Relaxed structures: La3SnO

In La3SnO, a fraction x of the O atoms was replaced by N. Every composition used one cell of 10 atoms with 2 of these sites, and the atoms and the lattice relaxed.

La3SnO (Pm-3m), relaxed in WC (Quantum ESPRESSO):
{"group": "Pm-3m", "cell": {"a": 5.002}, "sites": [["La", "3c", 0, 0.5, 0.5], ["O", "1b", 0.5, 0.5, 0.5], ["Sn", "1a", 0, 0, 0]]}

La3SnO (Pm-3m), relaxed in BEEF-vdW (VASP):
{"group": "Pm-3m", "cell": {"a": 5.089}, "sites": [["La", "3c", 0, 0.5, 0.5], ["O", "1b", 0.5, 0.5, 0.5], ["Sn", "1a", 0, 0, 0]]}

La3SnO (Pm-3m), relaxed in HSE12s (our DFT code):
{"group": "Pm-3m", "cell": {"a": 5.052}, "sites": [["La", "3c", 0, 0.5, 0.5], ["O", "1b", 0.5, 0.5, 0.5], ["Sn", "1a", 0, 0, 0]]}

La3SnO (Pm-3m), relaxed in BLYP (SIESTA):
{"group": "Pm-3m", "cell": {"a": 5.176}, "sites": [["La", "3c", 0, 0.5, 0.5], ["O", "1b", 0.5, 0.5, 0.5], ["Sn", "1a", 0, 0, 0]]}

La6Sn2ON (Fm-3m), relaxed in WC (Quantum ESPRESSO):
{"group": "Fm-3m", "cell": {"a": 10.052}, "sites": [["La", "24e", 0, 0, 0.2516], ["N", "4b", 0, 0, 0.5], ["O", "4a", 0, 0, 0], ["Sn", "8c", 0.25, 0.25, 0.25]]}

La6Sn2ON (Fm-3m), relaxed in BEEF-vdW (VASP):
{"group": "Fm-3m", "cell": {"a": 10.212}, "sites": [["La", "24e", 0, 0, 0.2521], ["N", "4b", 0, 0, 0.5], ["O", "4a", 0, 0, 0], ["Sn", "8c", 0.25, 0.25, 0.25]]}

La6Sn2ON (Fm-3m), relaxed in HSE12s (our DFT code):
{"group": "Fm-3m", "cell": {"a": 10.154}, "sites": [["La", "24e", 0, 0, 0.2521], ["N", "4b", 0, 0, 0.5], ["O", "4a", 0, 0, 0], ["Sn", "8c", 0.25, 0.25, 0.25]]}

La6Sn2ON (Fm-3m), relaxed in BLYP (SIESTA):
{"group": "Fm-3m", "cell": {"a": 10.397}, "sites": [["La", "24e", 0, 0, 0.2518], ["N", "4b", 0, 0, 0.5], ["O", "4a", 0, 0, 0], ["Sn", "8c", 0.25, 0.25, 0.25]]}

La3SnN (Pm-3m), relaxed in r2SCAN (our DFT code):
{"group": "Pm-3m", "cell": {"a": 5.111}, "sites": [["La", "3c", 0, 0.5, 0.5], ["N", "1b", 0.5, 0.5, 0.5], ["Sn", "1a", 0, 0, 0]]}

La3SnN (Pm-3m), relaxed in PBEsol (our DFT code):
{"group": "Pm-3m", "cell": {"a": 5.041}, "sites": [["La", "3c", 0, 0.5, 0.5], ["N", "1b", 0.5, 0.5, 0.5], ["Sn", "1a", 0, 0, 0]]}

La3SnN (Pm-3m), relaxed in WC (Quantum ESPRESSO):
{"group": "Pm-3m", "cell": {"a": 5.053}, "sites": [["La", "3c", 0, 0.5, 0.5], ["N", "1b", 0.5, 0.5, 0.5], ["Sn", "1a", 0, 0, 0]]}

La3SnN (Pm-3m), relaxed in BEEF-vdW (VASP):
{"group": "Pm-3m", "cell": {"a": 5.126}, "sites": [["La", "3c", 0, 0.5, 0.5], ["N", "1b", 0.5, 0.5, 0.5], ["Sn", "1a", 0, 0, 0]]}

La3SnN (Pm-3m), relaxed in HSE06 (our DFT code):
{"group": "Pm-3m", "cell": {"a": 5.099}, "sites": [["La", "3c", 0, 0.5, 0.5], ["N", "1b", 0.5, 0.5, 0.5], ["Sn", "1a", 0, 0, 0]]}

La3SnN (Pm-3m), relaxed in HSE12s (our DFT code):
{"group": "Pm-3m", "cell": {"a": 5.105}, "sites": [["La", "3c", 0, 0.5, 0.5], ["N", "1b", 0.5, 0.5, 0.5], ["Sn", "1a", 0, 0, 0]]}

La3SnN (Pm-3m), relaxed in BLYP (SIESTA):
{"group": "Pm-3m", "cell": {"a": 5.225}, "sites": [["La", "3c", 0, 0.5, 0.5], ["N", "1b", 0.5, 0.5, 0.5], ["Sn", "1a", 0, 0, 0]]}
